Relaxed structures: SnGe3

In SnGe3, every Sn atom was replaced by Si or Pb. Each began in the structure of SnGe3, and the atoms and the lattice relaxed within its symmetry.

PbGe3 (P3m1), unstable to distortion according to a learned potential, relaxed in r2SCAN (VASP):
{"group": "P3m1", "cell": {"a": 3.851, "c": 16.733}, "sites": [["Ge", "1a", 0, 0, 0.0965], ["Ge", "1a", 0, 0, 0.3587], ["Ge", "1a", 0, 0, 0.9507], ["Ge", "1b", "1/3", "2/3", 0.8918], ["Ge", "1c", "2/3", "1/3", 0.1527], ["Ge", "1c", "2/3", "1/3", 0.2991], ["Pb", "1a", 0, 0, 0.5265], ["Pb", "1b", "1/3", "2/3", 0.7241]]}

PbGe3 (P3m1), unstable to distortion according to a learned potential, relaxed in PBEsol (GPAW):
{"group": "P3m1", "cell": {"a": 3.904, "c": 15.976}, "sites": [["Ge", "1a", 0, 0, 0.0966], ["Ge", "1a", 0, 0, 0.3651], ["Ge", "1a", 0, 0, 0.9425], ["Ge", "1b", "1/3", "2/3", 0.8854], ["Ge", "1c", "2/3", "1/3", 0.1525], ["Ge", "1c", "2/3", "1/3", 0.3075], ["Pb", "1a", 0, 0, 0.5413], ["Pb", "1b", "1/3", "2/3", 0.7091]]}

PbGe3 (P3m1), held on the lattice of SnGe3, relaxed in r2SCAN (VASP):
{"group": "P3m1", "cell": {"a": 4.147, "c": 13.845}, "sites": [["Ge", "1a", 0, 0, 0.0998], ["Ge", "1a", 0, 0, 0.3753], ["Ge", "1a", 0, 0, 0.925], ["Ge", "1b", "1/3", "2/3", 0.8754], ["Ge", "1c", "2/3", "1/3", 0.1488], ["Ge", "1c", "2/3", "1/3", 0.3261], ["Pb", "1a", 0, 0, 0.5678], ["Pb", "1b", "1/3", "2/3", 0.6818]]}

PbGe3 (P3m1), held on the lattice of SnGe3, relaxed in PBEsol (GPAW):
{"group": "P3m1", "cell": {"a": 4.14, "c": 13.826}, "sites": [["Ge", "1a", 0, 0, 0.1004], ["Ge", "1a", 0, 0, 0.375], ["Ge", "1a", 0, 0, 0.9248], ["Ge", "1b", "1/3", "2/3", 0.8754], ["Ge", "1c", "2/3", "1/3", 0.1487], ["Ge", "1c", "2/3", "1/3", 0.3264], ["Pb", "1a", 0, 0, 0.5673], ["Pb", "1b", "1/3", "2/3", 0.6821]]}
